Computed properties of Al2NP (Cm)

Al2NP was modelled from Ga2NP (Cm; itself made from GaN by substitution) by replacing Ga by Al.

Method
We optimised the atoms and lattice with plane-wave PBEsol in VASP, keeping the symmetry. We then ran the hybrid HSE06 (VASP) and r2SCAN (GPAW) on the result. For comparison we relaxed it with the machine-learned potential PET-OMAD-S.

Computing times, on virtual CPUs of a shared server
Method | k-points | One run
PBEsol (VASP) | 8×5×8 | not given
r2SCAN (GPAW) | 8×5×8 | 5.2 min on 8 CPUs
HSE06 (VASP) | 4×3×4 | not given
PET-OMAD-S | n/a | under 1 s on 1 CPU
One run is the wall time to compute the 8-atom cell from scratch, at fixed geometry with those k-points, plus any analysis of its bands, orbitals and charges, which differs between methods.

The formation energy's elemental references include orthorhombic P.

Structure
data_Al2NP
_symmetry_space_group_name_H-M 'Cm'
_symmetry_Int_Tables_number 8
_cell_length_a 12.639
_cell_length_b 3.489
_cell_length_c 6.011
_cell_angle_alpha 90
_cell_angle_beta 117.18
_cell_angle_gamma 90
loop_
_atom_site_label
_atom_site_fract_x
_atom_site_fract_y
_atom_site_fract_z
N1 0.4504 0 0.7828
N2 0.1747 0 0.8426
P1 0.7032 0 0.3846
P2 0.9255 0 0.2473
Al1 0.2723 0 0.6572
Al2 0.0001 0 0.6881
Al3 0.7212 0 0.0144
Al4 0.5025 0 0.1331

Properties
Property | Method and value
Band gap (eV) | PBEsol gives 0.32, HSE06 gives 1.17, r2SCAN gives 0.79
Formation energy (eV/atom) | PBEsol gives −0.764, PET-OMAD-S gives −0.754
Volume per atom (Å³) | PBEsol gives 14.74, PET-OMAD-S gives 14.75
Bulk modulus (GPa) | PBEsol gives 117, PET-OMAD-S gives 111
Harmonic-mean electron mass (m_e) | PBEsol gives 0.247, r2SCAN gives 0.309
Harmonic-mean hole mass (m_e) | PBEsol gives 0.44, r2SCAN gives 0.46

In PBEsol the gap is indirect; the valence edge is mainly P p.

Stability
At 0 K, PBEsol finds no imaginary vibration at the zone centre.